Relaxed structures: FeAl

In FeAl, every Fe atom was replaced by Mn, Co, Ni or Ir. Each began in the structure of FeAl, and the atoms and the lattice relaxed within its symmetry.

MnAl (Pm-3m), spin-polarized, relaxed in PBE (GPAW):
{"group": "Pm-3m", "cell": {"a": 2.948}, "sites": [["Al", "1a", 0, 0, 0], ["Mn", "1b", 0.5, 0.5, 0.5]]}

IrAl (Pm-3m), held on the lattice of FeAl, relaxed in PBE (GPAW):
{"group": "Pm-3m", "cell": {"a": 2.881}, "sites": [["Al", "1a", 0, 0, 0], ["Ir", "1b", 0.5, 0.5, 0.5]]}
